Relaxed structures: MnPt5

Biaxial strain was applied to MnPt5 in the (010) plane. Positive strain is tensile. The atoms and the rest of the lattice relaxed, so that the only stress is the imposed one.

MnPt5 (Cmmm), spin-polarized, relaxed in HISS:
{"group": "Cmmm", "cell": {"a": 3.908, "b": 11.848, "c": 3.908}, "sites": [["Mn", "2a", 0, 0, 0], ["Pt", "2c", 0, 0.5, 0.5], ["Pt", "4i", 0, 0.3373, 0], ["Pt", "4j", 0, 0.1676, 0.5]]}

MnPt5 (Cmmm), -2% biaxial strain in the (010) plane, spin-polarized, relaxed in r2SCAN:
{"group": "Cmmm", "cell": {"a": 3.825, "b": 12.141, "c": 3.839}, "sites": [["Mn", "2a", 0, 0, 0], ["Pt", "2c", 0, 0.5, 0.5], ["Pt", "4i", 0, 0.3397, 0], ["Pt", "4j", 0, 0.1676, 0.5]]}

MnPt5 (Cmmm), -2% biaxial strain in the (010) plane, spin-polarized, relaxed in PBEsol:
{"group": "Cmmm", "cell": {"a": 3.802, "b": 11.961, "c": 3.817}, "sites": [["Mn", "2a", 0, 0, 0], ["Pt", "2c", 0, 0.5, 0.5], ["Pt", "4i", 0, 0.3399, 0], ["Pt", "4j", 0, 0.1665, 0.5]]}

MnPt5 (Cmmm), -2% biaxial strain in the (010) plane, spin-polarized, relaxed in HISS:
{"group": "Cmmm", "cell": {"a": 3.831, "b": 12.131, "c": 3.829}, "sites": [["Mn", "2a", 0, 0, 0], ["Pt", "2c", 0, 0.5, 0.5], ["Pt", "4i", 0, 0.3378, 0], ["Pt", "4j", 0, 0.168, 0.5]]}

MnPt5 (Cmmm), -2% biaxial strain in the (010) plane, spin-polarized, relaxed in HSE06:
{"group": "Cmmm", "cell": {"a": 3.812, "b": 12.176, "c": 3.841}, "sites": [["Mn", "2a", 0, 0, 0], ["Pt", "2c", 0, 0.5, 0.5], ["Pt", "4i", 0, 0.3382, 0], ["Pt", "4j", 0, 0.1677, 0.5]]}

MnPt5 (Cmmm), -1% biaxial strain in the (010) plane, spin-polarized, relaxed in r2SCAN:
{"group": "Cmmm", "cell": {"a": 3.864, "b": 11.994, "c": 3.878}, "sites": [["Mn", "2a", 0, 0, 0], ["Pt", "2c", 0, 0.5, 0.5], ["Pt", "4i", 0, 0.3395, 0], ["Pt", "4j", 0, 0.1673, 0.5]]}

MnPt5 (Cmmm), -1% biaxial strain in the (010) plane, spin-polarized, relaxed in PBEsol:
{"group": "Cmmm", "cell": {"a": 3.84, "b": 11.818, "c": 3.856}, "sites": [["Mn", "2a", 0, 0, 0], ["Pt", "2c", 0, 0.5, 0.5], ["Pt", "4i", 0, 0.3397, 0], ["Pt", "4j", 0, 0.1662, 0.5]]}

MnPt5 (Cmmm), -1% biaxial strain in the (010) plane, spin-polarized, relaxed in HISS:
{"group": "Cmmm", "cell": {"a": 3.87, "b": 11.997, "c": 3.868}, "sites": [["Mn", "2a", 0, 0, 0], ["Pt", "2c", 0, 0.5, 0.5], ["Pt", "4i", 0, 0.3375, 0], ["Pt", "4j", 0, 0.1678, 0.5]]}

MnPt5 (Cmmm), -1% biaxial strain in the (010) plane, spin-polarized, relaxed in HSE06:
{"group": "Cmmm", "cell": {"a": 3.851, "b": 12.031, "c": 3.88}, "sites": [["Mn", "2a", 0, 0, 0], ["Pt", "2c", 0, 0.5, 0.5], ["Pt", "4i", 0, 0.338, 0], ["Pt", "4j", 0, 0.1674, 0.5]]}

MnPt5 (Cmmm), +1% biaxial strain in the (010) plane, spin-polarized, relaxed in r2SCAN:
{"group": "Cmmm", "cell": {"a": 3.942, "b": 11.703, "c": 3.957}, "sites": [["Mn", "2a", 0, 0, 0], ["Pt", "2c", 0, 0.5, 0.5], ["Pt", "4i", 0, 0.3392, 0], ["Pt", "4j", 0, 0.1669, 0.5]]}

MnPt5 (Cmmm), +1% biaxial strain in the (010) plane, spin-polarized, relaxed in PBEsol:
{"group": "Cmmm", "cell": {"a": 3.918, "b": 11.538, "c": 3.933}, "sites": [["Mn", "2a", 0, 0, 0], ["Pt", "2c", 0, 0.5, 0.5], ["Pt", "4i", 0, 0.3394, 0], ["Pt", "4j", 0, 0.1657, 0.5]]}

MnPt5 (Cmmm), +1% biaxial strain in the (010) plane, spin-polarized, relaxed in HISS (doubtful):
{"group": "Cmmm", "cell": {"a": 3.948, "b": 11.705, "c": 3.946}, "sites": [["Mn", "2a", 0, 0, 0], ["Pt", "2c", 0, 0.5, 0.5], ["Pt", "4i", 0, 0.3372, 0], ["Pt", "4j", 0, 0.1674, 0.5]]}

MnPt5 (Cmmm), +1% biaxial strain in the (010) plane, spin-polarized, relaxed in HSE06:
{"group": "Cmmm", "cell": {"a": 3.929, "b": 11.738, "c": 3.959}, "sites": [["Mn", "2a", 0, 0, 0], ["Pt", "2c", 0, 0.5, 0.5], ["Pt", "4i", 0, 0.3376, 0], ["Pt", "4j", 0, 0.1673, 0.5]]}

MnPt5 (Cmmm), +2% biaxial strain in the (010) plane, spin-polarized, relaxed in r2SCAN:
{"group": "Cmmm", "cell": {"a": 3.981, "b": 11.559, "c": 3.996}, "sites": [["Mn", "2a", 0, 0, 0], ["Pt", "2c", 0, 0.5, 0.5], ["Pt", "4i", 0, 0.3391, 0], ["Pt", "4j", 0, 0.1668, 0.5]]}

MnPt5 (Cmmm), +2% biaxial strain in the (010) plane, spin-polarized, relaxed in PBEsol:
{"group": "Cmmm", "cell": {"a": 3.957, "b": 11.395, "c": 3.972}, "sites": [["Mn", "2a", 0, 0, 0], ["Pt", "2c", 0, 0.5, 0.5], ["Pt", "4i", 0, 0.3392, 0], ["Pt", "4j", 0, 0.1656, 0.5]]}

MnPt5 (Cmmm), +2% biaxial strain in the (010) plane, spin-polarized, relaxed in HISS (doubtful):
{"group": "Cmmm", "cell": {"a": 3.987, "b": 11.561, "c": 3.985}, "sites": [["Mn", "2a", 0, 0, 0], ["Pt", "2c", 0, 0.5, 0.5], ["Pt", "4i", 0, 0.3371, 0], ["Pt", "4j", 0, 0.1673, 0.5]]}

MnPt5 (Cmmm), +2% biaxial strain in the (010) plane, spin-polarized, relaxed in HSE06:
{"group": "Cmmm", "cell": {"a": 3.968, "b": 11.596, "c": 3.998}, "sites": [["Mn", "2a", 0, 0, 0], ["Pt", "2c", 0, 0.5, 0.5], ["Pt", "4i", 0, 0.3375, 0], ["Pt", "4j", 0, 0.1671, 0.5]]}

MnPt5 (Cmmm), +2% biaxial strain in the (010) plane, other dimensions held, spin-polarized, relaxed in r2SCAN:
{"group": "Cmmm", "cell": {"a": 3.981, "b": 11.849, "c": 3.996}, "sites": [["Mn", "2a", 0, 0, 0], ["Pt", "2c", 0, 0.5, 0.5], ["Pt", "4i", 0, 0.3394, 0], ["Pt", "4j", 0, 0.1674, 0.5]]}

MnPt5 (Cmmm), +2% biaxial strain in the (010) plane, other dimensions held, spin-polarized, relaxed in PBEsol:
{"group": "Cmmm", "cell": {"a": 3.957, "b": 11.678, "c": 3.972}, "sites": [["Mn", "2a", 0, 0, 0], ["Pt", "2c", 0, 0.5, 0.5], ["Pt", "4i", 0, 0.3395, 0], ["Pt", "4j", 0, 0.1662, 0.5]]}

MnPt5 (Cmmm), +2% biaxial strain in the (010) plane, other dimensions held, spin-polarized, relaxed in HISS:
{"group": "Cmmm", "cell": {"a": 3.987, "b": 11.846, "c": 3.985}, "sites": [["Mn", "2a", 0, 0, 0], ["Pt", "2c", 0, 0.5, 0.5], ["Pt", "4i", 0, 0.3372, 0], ["Pt", "4j", 0, 0.168, 0.5]]}

MnPt5 (Cmmm), +2% biaxial strain in the (010) plane, other dimensions held, spin-polarized, relaxed in HSE06:
{"group": "Cmmm", "cell": {"a": 3.968, "b": 11.891, "c": 3.998}, "sites": [["Mn", "2a", 0, 0, 0], ["Pt", "2c", 0, 0.5, 0.5], ["Pt", "4i", 0, 0.3375, 0], ["Pt", "4j", 0, 0.1678, 0.5]]}
